Relaxed structures: ScGa2AlO6

In ScGa2AlO6, one Ga atom in 8 (site 2 of 2) was replaced by Mg, Si or Zn. All runs used one cell of 40 atoms, in which the atoms and the lattice relaxed.

Mg substituting for Ga (site 2 of 2) in ScGa2AlO6 (R3), 1 in 8, spin-polarized, relaxed in PBE (VASP):
{"group": "R3", "cell": {"a": 10.168, "c": 13.703}, "sites": [["Al", "3a", 0, 0, 0.6507], ["Al", "9b", 0.1673, 0.3355, 0.984], ["Ga", "3a", 0, 0, 0.1464], ["Ga", "9b", 0.0003, 0.498, 0.142], ["Ga", "9b", 0.1667, 0.8327, 0.6866], ["Mg", "3a", 0, 0, 0.3546], ["O", "9b", 0.0165, 0.1781, 0.0789], ["O", "9b", 0.0178, 0.6789, 0.0781], ["O", "9b", 0.0244, 0.8508, 0.5847], ["O", "9b", 0.0247, 0.3507, 0.5855], ["O", "9b", 0.1496, 0.6736, 0.5853], ["O", "9b", 0.151, 0.0021, 0.746], ["O", "9b", 0.1574, 0.4747, 0.0797], ["O", "9b", 0.1628, 0.1446, 0.2486], ["Sc", "3a", 0, 0, 0.864], ["Sc", "9b", 0.1666, 0.3336, 0.1954]]}

Si substituting for Ga (site 2 of 2) in ScGa2AlO6 (R3), 1 in 8, relaxed in PBE (VASP):
{"group": "R3", "cell": {"a": 10.109, "c": 13.864}, "sites": [["Al", "3a", 0, 0, 0.651], ["Al", "9b", 0.1671, 0.3354, 0.9856], ["Ga", "3a", 0, 0, 0.1238], ["Ga", "9b", 0.0033, 0.5016, 0.3505], ["Ga", "9b", 0.0053, 0.5023, 0.1403], ["O", "9b", 0.0016, 0.6515, 0.7491], ["O", "9b", 0.0192, 0.1958, 0.0778], ["O", "9b", 0.0204, 0.3477, 0.5826], ["O", "9b", 0.0234, 0.8497, 0.5857], ["O", "9b", 0.149, 0.6718, 0.587], ["O", "9b", 0.1507, 0.1409, 0.2637], ["O", "9b", 0.1547, 0.0073, 0.745], ["O", "9b", 0.1639, 0.0113, 0.4092], ["Sc", "3a", 0, 0, 0.8611], ["Sc", "9b", 0.0031, 0.5044, 0.8637], ["Si", "3a", 0, 0, 0.3435]]}

Zn substituting for Ga (site 2 of 2) in ScGa2AlO6 (R3), 1 in 8, spin-polarized, relaxed in PBE (VASP):
{"group": "R3", "cell": {"a": 10.165, "c": 13.709}, "sites": [["Al", "3a", 0, 0, 0.6505], ["Al", "9b", 0.166, 0.3335, 0.9842], ["Ga", "3a", 0, 0, 0.1453], ["Ga", "9b", 0.1667, 0.833, 0.6865], ["Ga", "9b", 0.1669, 0.3344, 0.4761], ["O", "9b", 0.0173, 0.1795, 0.0788], ["O", "9b", 0.018, 0.6803, 0.0785], ["O", "9b", 0.0242, 0.8506, 0.5845], ["O", "9b", 0.0252, 0.3507, 0.5851], ["O", "9b", 0.1495, 0.6736, 0.5849], ["O", "9b", 0.1514, 0.0025, 0.7457], ["O", "9b", 0.1566, 0.4747, 0.0794], ["O", "9b", 0.1633, 0.1437, 0.2484], ["Sc", "3a", 0, 0, 0.8633], ["Sc", "9b", 0.1663, 0.3344, 0.1961], ["Zn", "3a", 0, 0, 0.3564]]}
